MoWFe2Pt4 (P4/mmm)

MoWFe2Pt4 was derived from WFePt2 (P4/mmm) by making a 1 + 1 superlattice of W and Mo (001) planes.

Method
Structure relaxed by PBEsol in the program VASP. Also run on that structure: the hybrid HSE06 (our DFT code).

Computing times, on virtual CPUs of a shared AMD EPYC server
Method | k-points | One run
PBEsol (VASP) | 14×14×3 | not given
mBEEF (VASP) | 14×14×3 | not given
r2SCAN (our DFT code) | 14×14×3 | 75 s on 1 CPU
HSE06 (our DFT code) | 13×13×3 | 46 s on 16 CPUs
HISS (our DFT code) | 13×13×3 | 50 s on 16 CPUs
PBEsol+DMFT (w2dynamics) | 14×14×2 | not given
One run is the wall time to compute the 8-atom cell from scratch, at fixed geometry with those k-points, plus any analysis of its bands, orbitals and charges, which differs between methods. DMFT's k-points and times are for primitive cells, which can have fewer atoms, and one run covers its bands and all the iterations of its loop.

The anisotropy is the energy with the spins across an axis, as a mean over such directions, less that with them along it. Here that axis is the crystal's main axis of symmetry. It is the spin-orbit part alone, with no dipolar or shape energy, for a perfectly ordered crystal at 0 K, from the magnetic force theorem on a finer k-mesh than the one listed (in the first method, 24×24×4). In tests on 17 metals, PBEsol gave the measured sign for 16, but came within a factor of two for only 10. HSE06 tends to make a metal's bands too wide and its moments too large, so a GGA is often nearer to measurement. The spins were started parallel, and another order may lie lower. A review of the runs doubts the magnetocrystalline anisotropy (positive for an easy axis) from PBEsol (VASP), as the k-mesh, or the interpolation on it, may be too coarse.

Structure
The crystal is tetragonal (P4/mmm). Its primitive cell in extended XYZ format, in Å:
8
Lattice="2.7113 0 0 0 2.7113 0 0 0 15.4634" pbc="T T T"
Fe 0 0 3.856
Fe 0 0 11.607
Mo 0 0 0
W 0 0 7.732
Pt 1.356 1.356 1.99
Pt 1.356 1.356 9.725
Pt 1.356 1.356 5.738
Pt 1.356 1.356 13.474

Properties
Formation energy (eV/atom): PBEsol gives −0.254
Spin moment per atom (μB): PBEsol gives 0.82, HSE06 gives 0.90
Volume per atom (Å³): PBEsol gives 14.21
Magnetocrystalline anisotropy (positive for an easy axis), in meV/atom: PBEsol gives 0.273

It has no band gap in PBEsol, and the states at the Fermi level are mainly Fe d and Pt d. It has none in HSE06 or HISS either. In our DFT code, PBEsol gives a magnetocrystalline anisotropy (positive for an easy axis) of 0.305 meV/atom. With levels on about a quarter more k-points along each axis than its usual fine mesh, PBEsol gives a magnetocrystalline anisotropy (positive for an easy axis) of 0.237 meV/atom. r2SCAN in our DFT code disagrees on the magnetocrystalline anisotropy (positive for an easy axis), giving 0.535 meV/atom. LDA in our DFT code disagrees on the magnetocrystalline anisotropy (positive for an easy axis), giving 0.163 meV/atom. Dynamical mean-field theory (PBEsol+DMFT in w2dynamics; U = 6.6 eV and J = 0.82 eV on Fe d; U = 3.2 eV and J = 0.53 eV on Mo d) describes the paramagnet at 600 K. Such results depend on U and J. The paramagnet is a bad metal, in which d electrons of Fe scatter too strongly to form quasiparticles, so it has no mass enhancement. It has unscreened d moments of up to 2.6 μB.

Stability
At 0 K, PBEsol in our DFT code finds no imaginary vibration at the zone centre.